Relaxed structures: Co3RhAl4

In Co3RhAl4, one Al atom in 16 was replaced by Fe or In. All runs used one cell of 32 atoms, in which the atoms and the lattice relaxed.

Fe substituting for Al in Co3RhAl4 (Im-3m), 1 in 16, spin-polarized, relaxed in PBE (VASP):
{"group": "R-3m", "cell": {"a": 8.187, "c": 20.105}, "sites": [["Al", "3b", 0, 0, 0.5], ["Al", "6c", 0, 0, 0.2503], ["Al", "9d", 0, 0.5, 0.5], ["Al", "9e", 0, 0.5, 0], ["Al", "18h", 0.0013, 0.5006, 0.7499], ["Co", "18h", 0.0001, 0.5001, 0.1248], ["Co", "18h", 0.0024, 0.5012, 0.6253], ["Fe", "3a", 0, 0, 0], ["Rh", "6c", 0, 0, 0.1258], ["Rh", "6c", 0, 0, 0.3751]]}

In substituting for Al in Co3RhAl4 (Im-3m), 1 in 16, relaxed in PBE (VASP):
{"group": "R-3m", "cell": {"a": 8.235, "c": 20.252}, "sites": [["Al", "3b", 0, 0, 0.5], ["Al", "6c", 0, 0, 0.2507], ["Al", "9d", 0, 0.5, 0.5], ["Al", "9e", 0, 0.5, 0], ["Al", "18h", 0.0026, 0.5013, 0.2487], ["Co", "18h", 0.0005, 0.5003, 0.1248], ["Co", "18h", 0.0078, 0.5039, 0.3762], ["In", "3a", 0, 0, 0], ["Rh", "6c", 0, 0, 0.1288], ["Rh", "6c", 0, 0, 0.3753]]}
